Relaxed structures: In2Ga2PSbAs2

In In2Ga2PSbAs2, a fraction x of the As atoms was replaced by N. Every composition used one cell of 8 atoms with 2 of these sites, and the atoms and the lattice relaxed.

In2Ga2PSbAs2 (Pm), relaxed in MS0 (VASP):
{"group": "Pm", "cell": {"a": 5.987, "b": 4.223, "c": 8.378, "beta": 90.02}, "sites": [["As", "1a", 0.7679, 0, 0.0061], ["As", "1b", 0.23, 0.5, 0.2538], ["Ga", "1a", 0.0022, 0, 0.2561], ["Ga", "1a", 0.9739, 0, 0.7439], ["In", "1b", 0.5052, 0.5, 0.0115], ["In", "1b", 0.5206, 0.5, 0.4886], ["P", "1a", 0.7688, 0, 0.4934], ["Sb", "1b", 0.2314, 0.5, 0.7465]]}

In2Ga2PSbAs2 (Pm), relaxed in B3LYP+SOC (our DFT code):
{"group": "Pm", "cell": {"a": 6.087, "b": 4.281, "c": 8.51, "beta": 90.02}, "sites": [["As", "1a", 0.2328, 0, 0.0057], ["As", "1b", 0.7689, 0.5, 0.2546], ["Ga", "1a", 0.0258, 0, 0.7418], ["Ga", "1a", 0.9974, 0, 0.2566], ["In", "1b", 0.4795, 0.5, 0.4887], ["In", "1b", 0.4948, 0.5, 0.0126], ["P", "1a", 0.2328, 0, 0.4929], ["Sb", "1b", 0.7681, 0.5, 0.747]]}

In2Ga2PSbAs2 (Pm), relaxed in LDA (CP2K):
{"group": "Pm", "cell": {"a": 5.914, "b": 4.169, "c": 8.28, "beta": 90.02}, "sites": [["As", "1a", 0.231, 0, 0.006], ["As", "1b", 0.7713, 0.5, 0.2549], ["Ga", "1a", 0.0265, 0, 0.7418], ["Ga", "1a", 0.9971, 0, 0.2568], ["In", "1b", 0.4787, 0.5, 0.4881], ["In", "1b", 0.4948, 0.5, 0.0131], ["P", "1a", 0.2319, 0, 0.4926], ["Sb", "1b", 0.7687, 0.5, 0.7467]]}

In2Ga2PSbAsN (Pm), relaxed in PBEsol (our DFT code):
{"group": "Pm", "cell": {"a": 5.639, "b": 4.033, "c": 7.888, "beta": 90.59}, "sites": [["As", "1b", 0.2231, 0.5, 0.2214], ["Ga", "1a", 0.9469, 0, 0.7959], ["Ga", "1a", 0.9771, 0, 0.2217], ["In", "1b", 0.5036, 0.5, 0.4791], ["In", "1b", 0.5792, 0.5, 0.0067], ["N", "1a", 0.7708, 0, 0.0146], ["P", "1a", 0.7719, 0, 0.5001], ["Sb", "1b", 0.2274, 0.5, 0.7606]]}

In2Ga2PSbAsN (Pm), relaxed in r2SCAN+SOC (our DFT code):
{"group": "Pm", "cell": {"a": 5.639, "b": 4.045, "c": 7.961, "beta": 90.44}, "sites": [["As", "1b", 0.224, 0.5, 0.2253], ["Ga", "1a", 0.9484, 0, 0.7947], ["Ga", "1a", 0.9778, 0, 0.219], ["In", "1b", 0.5026, 0.5, 0.4812], ["In", "1b", 0.5757, 0.5, 0.0083], ["N", "1a", 0.7724, 0, 0.0126], ["P", "1a", 0.7709, 0, 0.4976], ["Sb", "1b", 0.2282, 0.5, 0.7612]]}

In2Ga2PSbAsN (Pm), relaxed in HSE06 (our DFT code):
{"group": "Pm", "cell": {"a": 5.631, "b": 4.044, "c": 7.969, "beta": 90.42}, "sites": [["As", "1b", 0.2252, 0.5, 0.226], ["Ga", "1a", 0.9487, 0, 0.7949], ["Ga", "1a", 0.9774, 0, 0.218], ["In", "1b", 0.5029, 0.5, 0.4821], ["In", "1b", 0.5745, 0.5, 0.0083], ["N", "1a", 0.7715, 0, 0.012], ["P", "1a", 0.7709, 0, 0.4975], ["Sb", "1b", 0.2289, 0.5, 0.7613]]}

In2Ga2PSbAsN (Pm), relaxed in B3LYP+SOC (our DFT code):
{"group": "Pm", "cell": {"a": 5.733, "b": 4.101, "c": 8.1, "beta": 90.39}, "sites": [["As", "1b", 0.2263, 0.5, 0.2282], ["Ga", "1a", 0.9514, 0, 0.7954], ["Ga", "1a", 0.9779, 0, 0.2167], ["In", "1b", 0.5032, 0.5, 0.483], ["In", "1b", 0.5704, 0.5, 0.0082], ["N", "1a", 0.7738, 0, 0.011], ["P", "1a", 0.768, 0, 0.4965], ["Sb", "1b", 0.2289, 0.5, 0.7611]]}

In2Ga2PSbAsN (Pm), relaxed in LDA (CP2K):
{"group": "Pm", "cell": {"a": 5.596, "b": 4.002, "c": 7.859, "beta": 90.5}, "sites": [["As", "1b", 0.2238, 0.5, 0.2223], ["Ga", "1a", 0.9482, 0, 0.7945], ["Ga", "1a", 0.9773, 0, 0.2217], ["In", "1b", 0.5021, 0.5, 0.4799], ["In", "1b", 0.5774, 0.5, 0.0069], ["N", "1a", 0.7715, 0, 0.0139], ["P", "1a", 0.7715, 0, 0.4998], ["Sb", "1b", 0.2283, 0.5, 0.761]]}

In2Ga2PSbN2 (Pm), relaxed in PBEsol (our DFT code):
{"group": "Pm", "cell": {"a": 5.297, "b": 3.687, "c": 7.766, "beta": 90.67}, "sites": [["Ga", "1a", 0.0412, 0, 0.2195], ["Ga", "1a", 0.9052, 0, 0.7928], ["In", "1b", 0.4688, 0.5, 0.4477], ["In", "1b", 0.5501, 0.5, 0.0433], ["N", "1a", 0.7803, 0, 0.0335], ["N", "1b", 0.2279, 0.5, 0.2212], ["P", "1a", 0.7856, 0, 0.4835], ["Sb", "1b", 0.2409, 0.5, 0.7584]]}

In2Ga2PSbN2 (Pm), relaxed in r2SCAN+SOC (our DFT code):
{"group": "Pm", "cell": {"a": 5.297, "b": 3.762, "c": 7.728, "beta": 90.53}, "sites": [["Ga", "1a", 0.0393, 0, 0.2199], ["Ga", "1a", 0.9174, 0, 0.7926], ["In", "1b", 0.4679, 0.5, 0.4494], ["In", "1b", 0.5523, 0.5, 0.042], ["N", "1a", 0.7799, 0, 0.0314], ["N", "1b", 0.2274, 0.5, 0.2214], ["P", "1a", 0.7789, 0, 0.4832], ["Sb", "1b", 0.237, 0.5, 0.7601]]}

In2Ga2PSbN2 (Pm), relaxed in HSE06 (our DFT code):
{"group": "Pm", "cell": {"a": 5.27, "b": 3.766, "c": 7.726, "beta": 90.55}, "sites": [["Ga", "1a", 0.0393, 0, 0.2195], ["Ga", "1a", 0.9181, 0, 0.7932], ["In", "1b", 0.4679, 0.5, 0.4498], ["In", "1b", 0.5519, 0.5, 0.0414], ["N", "1a", 0.7784, 0, 0.0315], ["N", "1b", 0.2292, 0.5, 0.2216], ["P", "1a", 0.7783, 0, 0.4833], ["Sb", "1b", 0.2368, 0.5, 0.7598]]}
